Relaxed structures: GaAlP2

One point defect at a time was put into GaAlP2: Ga vacancy (site 2 of 2); Al-on-Ga antisite (site 2 of 2). The perfect cell has 32 atoms. Its lattice was held, and the atoms relaxed.

A neutral Ga vacancy (site 2 of 2) in GaAlP2 (Cm), 32-atom cell, spin-polarized, relaxed in PBE (VASP):
31
Lattice="-3.1275 3.8848 5.9519 3.1275 3.8848 -5.9519 -11.313 -3.8848 -5.942" pbc="T T T"
Al -9.205 0 -9.862
P -5.643 0 -8.117
P -2.329 1.951 -7.563
P -9.495 0 -7.508
Ga -10.764 -1.916 -6.928
Ga -10.764 1.916 -6.928
P -7.271 -1.953 -5.072
P -7.271 1.953 -5.072
P -0.013 3.885 -5.053
P -11.139 -1.941 -4.572
P -3.916 0 -4.588
P -11.139 1.941 -4.572
P -3.897 3.885 -4.575
Al -5.16 1.952 -3.981
Al -9.029 -1.921 -3.475
Al -9.029 1.921 -3.475
Al -1.777 3.885 -3.463
P -8.819 0 -2.093
P -1.591 1.944 -2.104
P -1.591 5.826 -2.104
P -12.701 0 -1.606
P -5.456 1.934 -1.611
Ga -6.698 0 -0.983
Ga -6.701 3.885 -1.011
Ga -10.592 0 -0.499
Ga -3.342 1.934 -0.484
Ga -3.342 5.835 -0.484
P -3.166 3.885 0.876
Al -8.287 1.933 1.971
Al -1.048 3.885 1.985
Al -4.92 3.885 2.484

A neutral Al-on-Ga antisite (site 2 of 2) in GaAlP2 (Cm), 32-atom cell, relaxed in PBE (VASP):
32
Lattice="-3.1275 3.8848 5.9519 3.1275 3.8848 -5.9519 -11.313 -3.8848 -5.942" pbc="T T T"
Al -9.225 0 -9.91
P -5.694 0 -8.052
P -9.552 0 -7.554
P -2.34 1.943 -7.563
Al -7.44 0 -6.437
P -7.25 -1.939 -5.072
P -7.25 1.939 -5.072
P -0.029 3.885 -5.075
P -11.121 -1.944 -4.57
P -3.901 0 -4.574
P -11.121 1.944 -4.57
P -3.903 3.885 -4.574
Al -12.349 0 -3.961
Al -5.132 1.943 -3.966
Al -9.002 -1.944 -3.463
Al -9.002 1.944 -3.463
Al -1.783 3.885 -3.468
P -8.818 0 -2.105
P -1.598 1.943 -2.109
P -1.598 5.827 -2.109
P -12.688 0 -1.607
P -5.468 1.942 -1.611
Ga -6.702 0 -0.985
Ga 0.519 1.943 -0.991
Ga -6.701 3.885 -0.986
Ga 0.519 5.826 -0.991
Ga -10.573 0 -0.489
Ga -3.352 1.942 -0.493
Ga -3.352 5.827 -0.493
P -3.156 3.885 0.877
Al -8.26 1.942 1.986
Al -4.909 3.885 2.484
